Relaxed structures: Cd2Hg8Se3STe6

In Cd2Hg8Se3STe6, every Hg atom was replaced by Mg, Zn or Pb. Each began in the structure of Cd2Hg8Se3STe6, and the atoms and the lattice relaxed within its symmetry.

Cd2Mg8Se3STe6 (Pm), relaxed in PBEsol (VASP):
{"group": "Pm", "cell": {"a": 7.619, "b": 4.401, "c": 18.149, "beta": 98.01}, "sites": [["Cd", "1a", 0.2012, 0, 0.6088], ["Cd", "1b", 0.7028, 0.5, 0.6059], ["Mg", "1a", 0.0018, 0, 0.0058], ["Mg", "1a", 0.3825, 0, 0.1793], ["Mg", "1a", 0.6084, 0, 0.8194], ["Mg", "1a", 0.7971, 0, 0.3894], ["Mg", "1b", 0.105, 0.5, 0.8211], ["Mg", "1b", 0.2975, 0.5, 0.3931], ["Mg", "1b", 0.5006, 0.5, 0.0016], ["Mg", "1b", 0.9034, 0.5, 0.1778], ["S", "1a", 0.0471, 0, 0.1423], ["Se", "1a", 0.656, 0, 0.9625], ["Se", "1b", 0.1528, 0.5, 0.9643], ["Se", "1b", 0.5486, 0.5, 0.1438], ["Te", "1a", 0.2542, 0, 0.7642], ["Te", "1a", 0.4428, 0, 0.3345], ["Te", "1a", 0.8492, 0, 0.5447], ["Te", "1b", 0.3477, 0.5, 0.5477], ["Te", "1b", 0.7543, 0.5, 0.7614], ["Te", "1b", 0.9467, 0.5, 0.3326]]}

Cd2Zn8Se3STe6 (Pm), relaxed in PBEsol (VASP):
{"group": "Pm", "cell": {"a": 7.278, "b": 4.206, "c": 17.465, "beta": 97.95}, "sites": [["Cd", "1a", 0.2016, 0, 0.6106], ["Cd", "1b", 0.7052, 0.5, 0.6081], ["S", "1a", 0.0474, 0, 0.1426], ["Se", "1a", 0.656, 0, 0.9637], ["Se", "1b", 0.1531, 0.5, 0.9652], ["Se", "1b", 0.5477, 0.5, 0.144], ["Te", "1a", 0.2564, 0, 0.7706], ["Te", "1a", 0.442, 0, 0.333], ["Te", "1a", 0.8461, 0, 0.5345], ["Te", "1b", 0.3454, 0.5, 0.5381], ["Te", "1b", 0.7566, 0.5, 0.7683], ["Te", "1b", 0.9468, 0.5, 0.3315], ["Zn", "1a", 0.0023, 0, 0.0076], ["Zn", "1a", 0.3822, 0, 0.1808], ["Zn", "1a", 0.6092, 0, 0.8229], ["Zn", "1a", 0.7946, 0, 0.3834], ["Zn", "1b", 0.1065, 0.5, 0.8243], ["Zn", "1b", 0.2965, 0.5, 0.3878], ["Zn", "1b", 0.5007, 0.5, 0.0033], ["Zn", "1b", 0.9036, 0.5, 0.1799]]}

Cd2Pb8Se3STe6 (Pm), unstable to distortion according to a learned potential, relaxed in PBEsol (VASP) (doubtful: the cells may differ in a second way, such as a distortion that only some of them made, so their differences needn't come from the stated change):
{"group": "Pm", "cell": {"a": 7.44, "b": 4.309, "c": 20.461, "beta": 97.19}, "sites": [["Cd", "1a", 0.1001, 0, 0.6041], ["Cd", "1b", 0.6006, 0.5, 0.6043], ["Pb", "1a", 0.0354, 0, 0.4166], ["Pb", "1a", 0.8467, 0, 0.8273], ["Pb", "1a", 0.9116, 0, 0.0182], ["Pb", "1a", 0.9729, 0, 0.2064], ["Pb", "1b", 0.3469, 0.5, 0.8273], ["Pb", "1b", 0.4101, 0.5, 0.0175], ["Pb", "1b", 0.4551, 0.5, 0.2032], ["Pb", "1b", 0.5369, 0.5, 0.4175], ["S", "1a", 0.2702, 0, 0.1326], ["Se", "1a", 0.2197, 0, 0.9405], ["Se", "1b", 0.7159, 0.5, 0.9404], ["Se", "1b", 0.7748, 0.5, 0.1296], ["Te", "1a", 0.1506, 0, 0.7409], ["Te", "1a", 0.3401, 0, 0.3273], ["Te", "1a", 0.4121, 0, 0.5393], ["Te", "1b", 0.6509, 0.5, 0.7411], ["Te", "1b", 0.8376, 0.5, 0.3269], ["Te", "1b", 0.9117, 0.5, 0.5391]]}
